Relaxed structures: Y8BTe4Se3

In Y8BTe4Se3, one Te atom in 8 (site 1 of 2) was replaced by P, S or I. All runs used one cell of 32 atoms, in which the atoms and the lattice relaxed.

Y8BTe4Se3 (R-3m), relaxed in r2SCAN:
{"group": "R-3m", "cell": {"a": 8.305, "c": 21.036}, "sites": [["B", "3a", 0, 0, 0], ["Se", "9e", 0, 0.5, 0], ["Te", "3b", 0, 0, 0.5], ["Te", "9d", 0, 0.5, 0.5], ["Y", "6c", 0, 0, 0.2597], ["Y", "18h", 0.03, 0.515, 0.7357]]}

Y8BTe4Se3 (R-3m), relaxed in PBEsol:
{"group": "R-3m", "cell": {"a": 8.177, "c": 20.808}, "sites": [["B", "3a", 0, 0, 0], ["Se", "9e", 0, 0.5, 0], ["Te", "3b", 0, 0, 0.5], ["Te", "9d", 0, 0.5, 0.5], ["Y", "6c", 0, 0, 0.2598], ["Y", "18h", 0.0278, 0.5139, 0.7361]]}

Y8BTe4Se3 (R-3m), relaxed in HSE06:
{"group": "R-3m", "cell": {"a": 8.267, "c": 20.986}, "sites": [["B", "3a", 0, 0, 0], ["Se", "9e", 0, 0.5, 0], ["Te", "3b", 0, 0, 0.5], ["Te", "9d", 0, 0.5, 0.5], ["Y", "6c", 0, 0, 0.2598], ["Y", "18h", 0.0299, 0.515, 0.7357]]}

Y8BTe4Se3 (R-3m), relaxed in HSE12s:
{"group": "R-3m", "cell": {"a": 8.269, "c": 20.981}, "sites": [["B", "3a", 0, 0, 0], ["Se", "9e", 0, 0.5, 0], ["Te", "3b", 0, 0, 0.5], ["Te", "9d", 0, 0.5, 0.5], ["Y", "6c", 0, 0, 0.2597], ["Y", "18h", 0.0297, 0.5149, 0.7358]]}

P substituting for Te (site 1 of 2) in Y8BTe4Se3 (R-3m), 1 in 8, relaxed in r2SCAN:
{"group": "R-3m", "cell": {"a": 8.289, "c": 41.526}, "sites": [["B", "6c", 0, 0, 0.2487], ["P", "3b", 0, 0, 0.5], ["Se", "18h", 0.001, 0.5005, 0.7503], ["Te", "3a", 0, 0, 0], ["Te", "9d", 0, 0.5, 0.5], ["Te", "9e", 0, 0.5, 0], ["Y", "6c", 0, 0, 0.1206], ["Y", "6c", 0, 0, 0.38], ["Y", "18h", 0.0035, 0.5017, 0.8783], ["Y", "18h", 0.0349, 0.5174, 0.3833]]}

P substituting for Te (site 1 of 2) in Y8BTe4Se3 (R-3m), 1 in 8, relaxed in PBEsol:
{"group": "R-3m", "cell": {"a": 8.167, "c": 41.055}, "sites": [["B", "6c", 0, 0, 0.2485], ["P", "3b", 0, 0, 0.5], ["Se", "18h", 0.0011, 0.5006, 0.7502], ["Te", "3a", 0, 0, 0], ["Te", "9d", 0, 0.5, 0.5], ["Te", "9e", 0, 0.5, 0], ["Y", "6c", 0, 0, 0.1206], ["Y", "6c", 0, 0, 0.3801], ["Y", "18h", 0.0016, 0.5008, 0.8782], ["Y", "18h", 0.0329, 0.5165, 0.3832]]}

P substituting for Te (site 1 of 2) in Y8BTe4Se3 (R-3m), 1 in 8, relaxed in HSE06:
{"group": "R-3m", "cell": {"a": 8.254, "c": 41.405}, "sites": [["B", "6c", 0, 0, 0.2514], ["P", "3a", 0, 0, 0], ["Se", "18h", 0.0011, 0.5006, 0.2502], ["Te", "3b", 0, 0, 0.5], ["Te", "9d", 0, 0.5, 0.5], ["Te", "9e", 0, 0.5, 0], ["Y", "6c", 0, 0, 0.1199], ["Y", "6c", 0, 0, 0.3794], ["Y", "18h", 0.0033, 0.5017, 0.3783], ["Y", "18h", 0.0353, 0.5176, 0.8834]]}

S substituting for Te (site 1 of 2) in Y8BTe4Se3 (R-3m), 1 in 8, relaxed in r2SCAN:
{"group": "R-3m", "cell": {"a": 8.269, "c": 41.834}, "sites": [["B", "6c", 0, 0, 0.2514], ["S", "3a", 0, 0, 0], ["Se", "18h", 0.0004, 0.5002, 0.7496], ["Te", "3b", 0, 0, 0.5], ["Te", "9d", 0, 0.5, 0.5], ["Te", "9e", 0, 0.5, 0], ["Y", "6c", 0, 0, 0.1199], ["Y", "6c", 0, 0, 0.3797], ["Y", "18h", 0.0199, 0.51, 0.3806], ["Y", "18h", 0.0318, 0.5159, 0.8828]]}

S substituting for Te (site 1 of 2) in Y8BTe4Se3 (R-3m), 1 in 8, relaxed in PBEsol:
{"group": "R-3m", "cell": {"a": 8.144, "c": 41.361}, "sites": [["B", "6c", 0, 0, 0.2516], ["S", "3a", 0, 0, 0], ["Se", "18h", 0.0001, 0.5, 0.7497], ["Te", "3b", 0, 0, 0.5], ["Te", "9d", 0, 0.5, 0.5], ["Te", "9e", 0, 0.5, 0], ["Y", "6c", 0, 0, 0.1199], ["Y", "6c", 0, 0, 0.3798], ["Y", "18h", 0.0163, 0.5081, 0.3802], ["Y", "18h", 0.03, 0.515, 0.8827]]}

S substituting for Te (site 1 of 2) in Y8BTe4Se3 (R-3m), 1 in 8, relaxed in HSE06:
{"group": "R-3m", "cell": {"a": 8.232, "c": 41.736}, "sites": [["B", "6c", 0, 0, 0.2514], ["S", "3a", 0, 0, 0], ["Se", "18h", 0.0004, 0.5002, 0.7496], ["Te", "3b", 0, 0, 0.5], ["Te", "9d", 0, 0.5, 0.5], ["Te", "9e", 0, 0.5, 0], ["Y", "6c", 0, 0, 0.1199], ["Y", "6c", 0, 0, 0.3798], ["Y", "18h", 0.0198, 0.5099, 0.3806], ["Y", "18h", 0.0317, 0.5159, 0.8828]]}

I substituting for Te (site 1 of 2) in Y8BTe4Se3 (R-3m), 1 in 8, relaxed in r2SCAN:
{"group": "R-3m", "cell": {"a": 8.315, "c": 42.268}, "sites": [["B", "6c", 0, 0, 0.2512], ["I", "3b", 0, 0, 0.5], ["Se", "18h", 0.0014, 0.5007, 0.2498], ["Te", "3a", 0, 0, 0], ["Te", "9d", 0, 0.5, 0.5], ["Te", "9e", 0, 0.5, 0], ["Y", "6c", 0, 0, 0.1198], ["Y", "6c", 0, 0, 0.3799], ["Y", "18h", 0.0283, 0.5141, 0.3817], ["Y", "18h", 0.0408, 0.5204, 0.884]]}

I substituting for Te (site 1 of 2) in Y8BTe4Se3 (R-3m), 1 in 8, relaxed in PBEsol:
{"group": "R-3m", "cell": {"a": 8.184, "c": 41.787}, "sites": [["B", "6c", 0, 0, 0.2511], ["I", "3b", 0, 0, 0.5], ["Se", "18h", 0.0011, 0.5006, 0.2499], ["Te", "3a", 0, 0, 0], ["Te", "9d", 0, 0.5, 0.5], ["Te", "9e", 0, 0.5, 0], ["Y", "6c", 0, 0, 0.1198], ["Y", "6c", 0, 0, 0.38], ["Y", "18h", 0.0259, 0.513, 0.3815], ["Y", "18h", 0.0378, 0.5189, 0.8837]]}

I substituting for Te (site 1 of 2) in Y8BTe4Se3 (R-3m), 1 in 8, relaxed in HSE06:
{"group": "R-3m", "cell": {"a": 8.275, "c": 42.179}, "sites": [["B", "6c", 0, 0, 0.2512], ["I", "3b", 0, 0, 0.5], ["Se", "18h", 0.0014, 0.5007, 0.2498], ["Te", "3a", 0, 0, 0], ["Te", "9d", 0, 0.5, 0.5], ["Te", "9e", 0, 0.5, 0], ["Y", "6c", 0, 0, 0.1197], ["Y", "6c", 0, 0, 0.38], ["Y", "18h", 0.028, 0.514, 0.3817], ["Y", "18h", 0.0406, 0.5203, 0.884]]}

I substituting for Te (site 1 of 2) in Y8BTe4Se3 (R-3m), 1 in 8, relaxed in HSE12s:
{"group": "R-3m", "cell": {"a": 8.277, "c": 42.164}, "sites": [["B", "6c", 0, 0, 0.2488], ["I", "3a", 0, 0, 0], ["Se", "18h", 0.0014, 0.5007, 0.7498], ["Te", "3b", 0, 0, 0.5], ["Te", "9d", 0, 0.5, 0.5], ["Te", "9e", 0, 0.5, 0], ["Y", "6c", 0, 0, 0.12], ["Y", "6c", 0, 0, 0.3802], ["Y", "18h", 0.0278, 0.5139, 0.8817], ["Y", "18h", 0.0403, 0.5202, 0.384]]}
